Crystal record: Ba2BN2Cl (R-3m)

The starting structure is a calculated one from the Open Quantum Materials Database.

How was it computed?
r2SCAN: meta-GGA DFT (VASP), gave the structure
HSE06: hybrid DFT (Quantum ESPRESSO), at the r2SCAN geometry

Computing times, on virtual CPUs of a shared AMD EPYC server
Method | k-points | One run
r2SCAN (VASP) | 7×7×7 | not given
LAK (VASP) | 7×7×7 | not given
HSE06 (Quantum ESPRESSO) | 4×4×4 | 21 min on 16 CPUs
Hartree-Fock (VASP) | 4×4×4 | not given
One run is the wall time to compute the 6-atom cell from scratch, at fixed geometry with those k-points, plus any analysis of its bands, orbitals and charges, which differs between methods.

For the thermal conductivity, force constants were fitted to randomly displaced supercells, with k-meshes of their own, for the phonons' Boltzmann equation with three-phonon, four-phonon and isotope scattering. The crystal is perfect, ordered and at its 0 K volume, and conduction and scattering by electrons are left out. With r2SCAN or PBEsol, half of about 90 measured crystals came within a fifth and nine in ten within a factor of 2, not counting the softest and most anharmonic, for which no value is given. Where no program gave Born charges under r2SCAN, PBEsol's were used, which in eleven tests changed a value by up to 4%.

What does the calculation predict?
Property | Method and value
Band gap (eV) | r2SCAN gives 2.65, HSE06 gives 3.24
Formation energy (eV/atom) | r2SCAN gives −1.712
Volume per atom (Å³) | r2SCAN gives 24.36
Mean lattice thermal conductivity at 300 K (W/(m K)) | r2SCAN gives 3.15

In r2SCAN the gap is indirect; the valence edge is mainly N p. Hartree-Fock typically makes a semiconductor's gap 5.9 eV too wide. Hartree-Fock in the program VASP disagrees on the band gap, giving 9.47 eV.

What is known of its stability?
At 0 K, r2SCAN finds no imaginary vibration at the zone centre, though the machine-learned potential PET-OMAD-S finds almost no stiffness against one strain.

Where are the atoms?
Trigonal, R-3m (No. 166, hexagonal axes), with a = 4.362 Å, c = 26.604 Å
B 3a (0, 0, 0)
N 6c (0, 0, 0.0505)
Cl 3b (0, 0, 1/2)
Ba 6c (0, 0, 0.2499)